Ti2Nb3Co5 (P4/mmm)

Ti2Nb3Co5 was modelled from Ti2Nb3Ru5 (P4/mmm; itself made from NbRu by substitution) by replacing Ru by Co.

Our DFT code relaxed the cell in r2SCAN, with our DFT code's soft PAW datasets, plane waves to 500 eV, Gaussian smearing of 0.1 eV. That geometry also served for PBEsol+SOC (VASP). A copy was also relaxed with the hybrid HSE06 (our DFT code) and PBEsol (our DFT code).

Computing times, on virtual CPUs of a shared AMD EPYC server
Method | k-points | One run
r2SCAN (our DFT code) | 11×11×2 | 53 s on 1 CPU
PBEsol (our DFT code) | 11×11×2 | 36 s on 1 CPU
PBEsol+SOC (VASP) | 11×11×2 | not given
r2SCAN+rVV10 (our DFT code) | 11×11×2 | 40 s on 1 CPU
HSE06 (our DFT code) | 10×10×2 | 1.7 min on 6 CPUs
RPA@r2SCAN (VASP) | n/a | not given
One run is the wall time to compute the 10-atom cell from scratch, at fixed geometry with those k-points, plus any analysis of its bands, orbitals and charges, which differs between methods. The RPA's time for a cell covers about twenty starts of its program, on the primitive cell and several k-meshes, which count as one run.

The properties listed below are for a state with no moment on Co. HSE06 tends to make a metal's bands too wide and its moments too large, so a GGA is often nearer to measurement. The density of states is a broadened average over interpolated bands, and can be 20% or more from the value at the Fermi level itself.

The crystal is tetragonal (P4/mmm). Its primitive cell in fractional coordinates:
a, b, c = 2.809, 2.809, 16.978 Å; α, β, γ = 90°, 90°, 90°
Ti 0 0 0.3028
Ti 0 0 0.6972
Nb 0 0 0.8947
Nb 0 0 0.1053
Nb 0 0 0.5
Co 0.5 0.5 0
Co 0.5 0.5 0.2169
Co 0.5 0.5 0.3894
Co 0.5 0.5 0.6106
Co 0.5 0.5 0.7831

Formation energy (eV/atom): r2SCAN gives −0.115, HSE06 gives 0.061, PBEsol gives −0.243
Volume per atom (Å³): r2SCAN gives 13.39, HSE06 gives 13.23, PBEsol gives 13.16
Bulk modulus (GPa): r2SCAN gives 212, PBEsol gives 217
Density of states at E_F (states/eV per atom): r2SCAN gives 0.78, HSE06 gives 0.49, PBEsol gives 0.88, PBEsol+SOC gives 0.87
Shear modulus (GPa): r2SCAN gives 75, PBEsol gives 70
Debye temperature from elasticity (K): r2SCAN gives 423, PBEsol gives 409
Highest phonon at Γ (cm⁻¹): PBEsol gives 293

It has no band gap in r2SCAN, and the states at the Fermi level are mainly Co d and Nb d. It has none in HSE06 either.

At 0 K, PBEsol finds no imaginary vibration at the zone centre. The RPA's numerical error is about 5 meV per atom in a crystal with a clear gap and 15 in one without, or at times three times that, so it doesn't resolve smaller differences. Its formation energies count from magnetic elements whose own energies can be 0.1 to 0.2 eV per atom off. In RPA@r2SCAN (VASP), at the r2SCAN geometry, this crystal's formation energy from the elements is −0.155 eV/atom.